Relaxed structures: La4P3Sb

In La4P3Sb, one P atom in 12 (site 2 of 2) was replaced by C or Ge. All runs used one cell of 32 atoms, in which the atoms and the lattice relaxed.

La4P3Sb (Pmmm), relaxed in r2SCAN (VASP):
{"group": "Pmmm", "cell": {"a": 4.358, "b": 6.217, "c": 8.779}, "sites": [["La", "1a", 0, 0, 0], ["La", "1c", 0, 0, 0.5], ["La", "2t", 0.5, 0.5, 0.2666], ["P", "1g", 0, 0.5, 0.5], ["P", "2s", 0.5, 0, 0.2539], ["Sb", "1e", 0, 0.5, 0]]}

La4P3Sb (Pmmm), relaxed in PBEsol (VASP):
{"group": "Pmmm", "cell": {"a": 4.289, "b": 6.118, "c": 8.652}, "sites": [["La", "1a", 0, 0, 0], ["La", "1c", 0, 0, 0.5], ["La", "2t", 0.5, 0.5, 0.2671], ["P", "1g", 0, 0.5, 0.5], ["P", "2s", 0.5, 0, 0.2529], ["Sb", "1e", 0, 0.5, 0]]}

C substituting for P (site 2 of 2) in La4P3Sb (Pmmm), 1 in 12, relaxed in r2SCAN (VASP):
{"group": "Fmm2", "cell": {"a": 12.365, "b": 17.364, "c": 17.555}, "sites": [["C", "4a", 0, 0, 0.2785], ["La", "8b", 0.25, 0.25, 0.2579], ["La", "8b", 0.25, 0.25, 0.4902], ["La", "8c", 0, 0.1168, 0.3686], ["La", "8c", 0, 0.1228, 0.6254], ["La", "8c", 0, 0.1242, 0.8719], ["La", "8c", 0, 0.1295, 0.1209], ["La", "8d", 0.2284, 0, 0.2593], ["La", "8d", 0.2494, 0, 0.9909], ["P", "4a", 0, 0, 0.5012], ["P", "4a", 0, 0, 0.7525], ["P", "4a", 0, 0, 0.9991], ["P", "8c", 0, 0.2497, 0.9994], ["P", "8c", 0, 0.2499, 0.25], ["P", "16e", 0.2495, 0.1252, 0.8747], ["Sb", "16e", 0.2489, 0.1244, 0.1253]]}

C substituting for P (site 2 of 2) in La4P3Sb (Pmmm), 1 in 12, relaxed in PBEsol (VASP):
{"group": "Fmm2", "cell": {"a": 12.172, "b": 17.09, "c": 17.282}, "sites": [["C", "4a", 0, 0, 0.2739], ["La", "8b", 0.25, 0.25, 0.2581], ["La", "8b", 0.25, 0.25, 0.4902], ["La", "8c", 0, 0.1174, 0.3684], ["La", "8c", 0, 0.1236, 0.6247], ["La", "8c", 0, 0.1245, 0.8728], ["La", "8c", 0, 0.1268, 0.1235], ["La", "8d", 0.2321, 0, 0.259], ["La", "8d", 0.2495, 0, 0.9907], ["P", "4a", 0, 0, 0.5006], ["P", "4a", 0, 0, 0.7521], ["P", "4a", 0, 0, 0.9998], ["P", "8c", 0, 0.2495, 0.0001], ["P", "8c", 0, 0.25, 0.25], ["P", "16e", 0.2494, 0.1251, 0.8746], ["Sb", "16e", 0.2494, 0.1246, 0.125]]}

Ge substituting for P (site 2 of 2) in La4P3Sb (Pmmm), 1 in 12, relaxed in r2SCAN (VASP):
{"group": "Fmm2", "cell": {"a": 12.447, "b": 17.458, "c": 17.6}, "sites": [["Ge", "4a", 0, 0, 0.2506], ["La", "8b", 0.25, 0.25, 0.2584], ["La", "8b", 0.25, 0.25, 0.4916], ["La", "8c", 0, 0.1249, 0.6252], ["La", "8c", 0, 0.1252, 0.8752], ["La", "8c", 0, 0.1266, 0.3766], ["La", "8c", 0, 0.1274, 0.1225], ["La", "8d", 0.2454, 0, 0.7588], ["La", "8d", 0.2496, 0, 0.4912], ["P", "4a", 0, 0, 0.4989], ["P", "4a", 0, 0, 0.7519], ["P", "4a", 0, 0, 0.9971], ["P", "8c", 0, 0.2492, 0.7519], ["P", "8c", 0, 0.2497, 0.4982], ["P", "16e", 0.2494, 0.1255, 0.8754], ["Sb", "16e", 0.25, 0.1247, 0.6251]]}

Ge substituting for P (site 2 of 2) in La4P3Sb (Pmmm), 1 in 12, relaxed in PBEsol (VASP):
{"group": "Fmm2", "cell": {"a": 12.248, "b": 17.167, "c": 17.347}, "sites": [["Ge", "4a", 0, 0, 0.2499], ["La", "8b", 0.25, 0.25, 0.2587], ["La", "8b", 0.25, 0.25, 0.4915], ["La", "8c", 0, 0.1248, 0.6251], ["La", "8c", 0, 0.1252, 0.875], ["La", "8c", 0, 0.127, 0.3771], ["La", "8c", 0, 0.1281, 0.1218], ["La", "8d", 0.2445, 0, 0.7591], ["La", "8d", 0.2497, 0, 0.4912], ["P", "4a", 0, 0, 0.4992], ["P", "4a", 0, 0, 0.7514], ["P", "4a", 0, 0, 0.9977], ["P", "8c", 0, 0.2495, 0.7514], ["P", "8c", 0, 0.2496, 0.4986], ["P", "16e", 0.2496, 0.1254, 0.8754], ["Sb", "16e", 0.2499, 0.1246, 0.1253]]}
